Relaxed structures: HgZnSSe

In HgZnSSe, one Hg atom in 8 was replaced by Al, In or Sb. All runs used one cell of 32 atoms, in which the atoms and the lattice relaxed.

HgZnSSe (P2221), relaxed in r2SCAN:
{"group": "P222_1", "cell": {"a": 5.742, "b": 5.871, "c": 5.743}, "sites": [["Hg", "2b", 0.2449, 0.5, 0.5], ["S", "2c", 0, 0.2228, 0.75], ["Se", "2d", 0.5, 0.2189, 0.25], ["Zn", "2a", 0.2309, 0, 0]]}

HgZnSSe (P2221), relaxed in r2SCAN+D3(BJ)-ATM:
{"group": "P222_1", "cell": {"a": 5.718, "b": 5.851, "c": 5.719}, "sites": [["Hg", "2b", 0.2444, 0.5, 0.5], ["S", "2c", 0, 0.2227, 0.75], ["Se", "2d", 0.5, 0.2189, 0.25], ["Zn", "2a", 0.2311, 0, 0]]}

Al substituting for Hg in HgZnSSe (P2221), 1 in 8, relaxed in r2SCAN:
32
Lattice="-5.8205 -5.7503 -5.7435 5.8389 5.7503 -5.7622 5.8389 -5.7503 -5.7622" pbc="T T T"
Zn 5.921 -4.367 -15.813
Se 4.588 -2.879 -14.386
Hg 2.936 -4.369 -12.949
Se 7.302 -2.992 -11.618
Se 1.282 -8.579 -11.538
S 4.584 -5.756 -11.507
Se 1.283 -2.879 -11.511
S 4.594 -0.037 -11.548
S 10.426 0.027 -11.475
Hg 2.917 -7.094 -10.102
Zn -0.049 -4.367 -10.085
Zn 5.895 -4.44 -10.089
Hg 2.962 -1.423 -10.123
Hg 8.775 -1.344 -10.051
Zn 5.796 1.31 -10.064
S 1.265 -5.724 -8.679
Se 4.577 -2.912 -8.674
Se -1.25 -2.829 -8.597
S 7.108 -0.006 -8.647
S 1.496 0.115 -8.495
Se 4.39 2.758 -8.536
Zn 0.064 -7.105 -7.225
Hg -2.903 -4.357 -7.186
Hg 2.926 -4.368 -7.196
Zn 5.779 -1.326 -7.243
Al 2.926 1.374 -7.196
Zn 0.074 -1.325 -7.148
S 4.357 0.115 -5.897
Se 1.276 -2.912 -5.717
Hg 2.89 -1.423 -4.268
S 1.259 -0.037 -2.844
Zn -0.05 -1.354 -1.405

Al substituting for Hg in HgZnSSe (P2221), 1 in 8, relaxed in PBEsol:
32
Lattice="-5.7677 -5.7175 -5.7087 5.7844 5.7175 -5.7257 5.7844 -5.7175 -5.7257" pbc="T T T"
Zn 5.852 -4.347 -15.715
Hg 2.907 -4.337 -12.868
Se 1.272 -8.538 -11.466
Se 7.213 -2.967 -11.54
S 4.535 -0.034 -11.471
S 4.518 -5.725 -11.432
Se 1.28 -2.855 -11.433
S 10.312 0.024 -11.408
Hg 2.887 -7.072 -10.028
Zn 5.831 -4.42 -10.026
Zn -0.039 -4.347 -10.021
Hg 2.932 -1.4 -10.036
Hg 8.694 -1.355 -9.999
Zn 5.75 1.297 -10.001
Se -1.251 -8.572 -8.577
S 1.269 -5.693 -8.619
Se 4.534 -2.893 -8.613
S 7.063 -0.008 -8.595
Se -1.242 -2.82 -8.545
S 1.466 0.106 -8.454
Se 4.368 2.75 -8.488
Zn 0.054 -7.058 -7.18
Hg 2.898 -4.343 -7.151
Zn 5.737 -1.313 -7.197
Al 2.898 1.367 -7.151
Hg -2.878 -4.336 -7.142
Zn 0.06 -1.313 -7.104
S 4.331 0.106 -5.847
Se 1.263 -2.893 -5.688
Hg 2.865 -1.4 -4.265
S 1.262 -0.034 -2.83
Zn -0.041 -1.341 -1.396

Al substituting for Hg in HgZnSSe (P2221), 1 in 8, relaxed in r2SCAN+D3(BJ)-ATM:
32
Lattice="-5.799 -5.726 -5.7186 5.8183 5.726 -5.7382 5.8183 -5.726 -5.7382" pbc="T T T"
Zn 5.904 -4.351 -15.744
Se 4.575 -2.868 -14.325
Hg 2.926 -4.352 -12.894
Se 7.279 -2.977 -11.566
Se 1.279 -8.543 -11.488
S 4.572 -5.731 -11.461
Se 1.277 -2.868 -11.462
S 4.579 -0.038 -11.499
S 10.391 0.026 -11.428
Hg 2.908 -7.056 -10.062
Hg 2.949 -1.413 -10.081
Zn -0.052 -4.351 -10.043
Zn 5.877 -4.418 -10.048
Hg 8.743 -1.33 -10.007
Zn 5.774 1.308 -10.021
S 1.26 -5.7 -8.641
Se 4.56 -2.9 -8.639
Se -1.245 -2.817 -8.561
S 7.079 -0.005 -8.608
S 1.491 0.113 -8.46
Se 4.373 2.749 -8.503
Zn 0.067 -7.079 -7.19
Hg 2.916 -4.353 -7.165
Hg -2.892 -4.342 -7.156
Zn 5.757 -1.322 -7.21
Al 2.916 1.369 -7.165
Zn 0.076 -1.322 -7.121
S 4.342 0.113 -5.871
Se 1.273 -2.9 -5.692
Hg 2.884 -1.413 -4.25
S 1.254 -0.038 -2.832
Zn -0.052 -1.353 -1.402

In substituting for Hg in HgZnSSe (P2221), 1 in 8, relaxed in r2SCAN:
32
Lattice="-5.8799 -5.7698 -5.7681 5.8858 5.7698 -5.774 5.8858 -5.7698 -5.774" pbc="T T T"
Zn 5.909 -4.406 -15.881
Se 4.616 -2.892 -14.422
Hg 2.948 -4.37 -12.986
Se 1.295 -8.638 -11.555
Se 1.28 -2.892 -11.551
S 4.607 -5.766 -11.548
Se 7.238 -2.898 -11.549
S 10.484 0.015 -11.529
Hg 2.92 -7.106 -10.152
Hg 2.983 -1.453 -10.168
Zn 5.896 -4.453 -10.089
Zn -0.013 -4.406 -10.092
Hg 8.855 -1.337 -10.053
Zn 5.88 1.317 -10.115
S 1.292 -5.754 -8.676
Se 4.6 -2.901 -8.673
S 7.169 0.004 -8.657
Se 4.538 2.871 -8.656
Se -1.285 -2.869 -8.644
S 1.369 0.013 -8.632
Zn 0.018 -7.101 -7.239
Hg -2.938 -4.369 -7.212
Hg 2.945 -4.371 -7.215
Zn 0.015 -1.353 -7.191
Zn 5.875 -1.353 -7.24
In 2.945 1.393 -7.215
S -1.282 -5.785 -5.79
Se 1.29 -2.901 -5.758
S 4.521 0.013 -5.798
Hg 2.907 -1.453 -4.263
S 1.287 -0.015 -2.866
Zn -0.014 -1.332 -1.418

In substituting for Hg in HgZnSSe (P2221), 1 in 8, relaxed in PBEsol:
32
Lattice="-5.8219 -5.7376 -5.7347 5.8244 5.7376 -5.7373 5.8244 -5.7376 -5.7373" pbc="T T T"
Zn 5.836 -4.385 -15.783
Se 4.557 -2.872 -14.336
Hg 2.914 -4.343 -12.907
Se 1.28 -8.595 -11.484
S 4.536 -5.735 -11.474
Se 1.272 -2.872 -11.477
Se 7.143 -2.876 -11.472
Hg 2.888 -7.085 -10.076
Hg 2.944 -1.43 -10.083
Zn 5.824 1.303 -10.052
Zn -0.007 -4.385 -10.03
Zn 5.827 -4.435 -10.026
Hg 8.762 -1.348 -10.003
S 1.292 -5.724 -8.618
Se -1.276 -2.857 -8.592
Se 4.55 -2.883 -8.616
S 1.343 0.007 -8.588
S 7.114 0.003 -8.605
Se 4.508 2.862 -8.607
Zn 0.009 -7.057 -7.196
Hg -2.91 -4.348 -7.169
Hg 2.913 -4.346 -7.171
Zn 5.822 -1.341 -7.195
In 2.913 1.389 -7.171
Zn 0.004 -1.341 -7.146
S -1.286 -5.75 -5.752
S 4.484 0.007 -5.753
S 4.534 -5.724 -5.723
Se 1.276 -2.883 -5.726
Hg 2.883 -1.43 -4.258
S 1.287 -0.013 -2.852
Zn -0.007 -1.319 -1.408

In substituting for Hg in HgZnSSe (P2221), 1 in 8, relaxed in r2SCAN+D3(BJ)-ATM:
32
Lattice="-5.8596 -5.7452 -5.7434 5.8654 5.7452 -5.7493 5.8654 -5.7452 -5.7493" pbc="T T T"
Zn 5.89 -4.388 -15.812
Se 4.601 -2.881 -14.36
Hg 2.938 -4.354 -12.931
Se 1.291 -8.602 -11.505
S 4.593 -5.74 -11.5
Se 1.274 -2.881 -11.502
Se 7.214 -2.884 -11.497
S 10.448 0.015 -11.481
Hg 2.91 -7.07 -10.111
Hg 2.971 -1.443 -10.124
Zn 5.859 1.314 -10.071
Zn -0.014 -4.388 -10.049
Zn 5.876 -4.431 -10.047
Hg 8.825 -1.325 -10.007
S 1.287 -5.73 -8.637
Se -1.281 -2.857 -8.607
Se 4.584 -2.889 -8.636
S 1.363 0.012 -8.597
S 7.142 0.005 -8.618
Se 4.522 2.861 -8.621
Zn 0.019 -7.074 -7.206
Hg -2.928 -4.355 -7.181
Hg 2.935 -4.356 -7.184
Zn 0.016 -1.349 -7.161
Zn 5.854 -1.349 -7.207
In 2.935 1.387 -7.184
S -1.278 -5.76 -5.765
S 4.507 0.012 -5.772
Se 1.286 -2.889 -5.733
Hg 2.899 -1.443 -4.245
S 1.282 -0.015 -2.854
Zn -0.015 -1.329 -1.414

Sb substituting for Hg in HgZnSSe (P2221), 1 in 8, relaxed in r2SCAN:
32
Lattice="-6.0585 -5.7089 -5.8267 5.865 5.7089 -5.6324 5.865 -5.7089 -5.6324" pbc="T T T"
Hg 2.763 -4.36 -12.843
Se 1.176 -8.579 -11.469
Se 7.167 -2.929 -11.508
Se 1.172 -2.76 -11.449
S 4.377 -5.683 -11.311
S 4.497 0.016 -11.349
Zn -0.329 -9.977 -10.131
Zn 5.79 -4.346 -9.959
Hg 2.794 -7.203 -9.909
Zn -0.01 -4.269 -9.922
Hg 8.79 -1.494 -9.95
Hg 2.788 -1.335 -9.914
Zn 5.795 1.363 -9.9
S 0.861 0.012 -8.732
Se -1.511 -8.469 -8.604
Se -1.514 -2.87 -8.584
S 1.254 -5.653 -8.531
Se 4.548 -2.754 -8.511
S 7.208 0.026 -8.548
Se 4.418 2.779 -8.351
Zn -0.096 -7.002 -7.185
Hg -3.102 -4.499 -7.21
Zn -0.267 -1.308 -7.157
Hg 2.86 -4.25 -7.113
Zn 5.986 -1.308 -7.069
Sb 2.86 0.809 -7.113
S 4.466 -5.653 -5.696
Se 1.172 -2.754 -5.715
S 4.859 0.012 -5.495
Hg 2.931 -1.335 -4.312
S 1.223 0.016 -2.877
Zn -0.05 -1.293 -1.409

Sb substituting for Hg in HgZnSSe (P2221), 1 in 8, relaxed in PBEsol:
32
Lattice="-5.9939 -5.6533 -5.8424 5.8109 5.6533 -5.6564 5.8109 -5.6533 -5.6564" pbc="T T T"
Hg 2.745 -4.318 -12.89
Se 1.149 -8.489 -11.534
Se 7.11 -2.906 -11.472
Se 1.155 -2.766 -11.482
S 4.354 -5.628 -11.367
S 4.462 -0.011 -11.414
Zn -0.317 -9.9 -10.196
Hg 2.744 -7.089 -10.008
Zn 5.719 -4.334 -9.953
Hg 2.756 -1.321 -9.986
Zn 5.766 1.32 -9.984
Zn -0.003 -4.246 -9.927
Hg 8.74 -1.435 -9.929
S 0.907 0.036 -8.78
Se -1.476 -8.42 -8.64
Se -1.469 -2.836 -8.588
Se 4.484 -2.716 -8.555
S 7.131 0.025 -8.569
S 1.259 -5.619 -8.546
Se 4.374 2.747 -8.465
Zn -0.083 -6.973 -7.219
Hg -3.066 -4.445 -7.233
Zn -0.21 -1.283 -7.183
Hg 2.837 -4.198 -7.14
Zn 5.884 -1.283 -7.097
Sb 2.837 0.932 -7.14
S 4.415 -5.619 -5.734
Se 1.189 -2.716 -5.725
S 4.767 0.036 -5.5
Hg 2.918 -1.321 -4.294
S 1.211 -0.011 -2.866
Zn -0.054 -1.32 -1.405

Sb substituting for Hg in HgZnSSe (P2221), 1 in 8, relaxed in r2SCAN+D3(BJ)-ATM:
32
Lattice="-6.0428 -5.6739 -5.7967 5.8468 5.6739 -5.6003 5.8468 -5.6739 -5.6003" pbc="T T T"
Hg 2.752 -4.333 -12.773
Se 7.142 -2.924 -11.463
Se 1.179 -8.535 -11.406
Se 1.184 -2.724 -11.378
S 4.487 0.018 -11.281
S 4.348 -5.648 -11.238
Zn -0.347 -9.902 -10.079
Zn 5.767 -4.312 -9.91
Zn 0.004 -4.228 -9.866
Hg 8.758 -1.508 -9.911
Hg 2.789 -7.182 -9.837
Hg 2.775 -1.293 -9.824
Zn 5.779 1.362 -9.838
S 0.827 0.025 -8.675
Se -1.527 -8.398 -8.567
S 1.252 -5.621 -8.486
Se -1.522 -2.861 -8.538
Se 4.537 -2.734 -8.459
S 7.199 0.026 -8.51
Se 4.405 2.749 -8.286
Hg -3.095 -4.499 -7.172
Zn -0.1 -6.964 -7.15
Hg 2.85 -4.228 -7.074
Zn -0.287 -1.304 -7.113
Sb 2.85 0.759 -7.074
Zn 5.987 -1.304 -7.035
S 4.448 -5.621 -5.662
Se 1.162 -2.734 -5.689
S 4.873 0.025 -5.473
Hg 2.925 -1.293 -4.324
S 1.213 0.018 -2.867
Zn -0.047 -1.29 -1.398
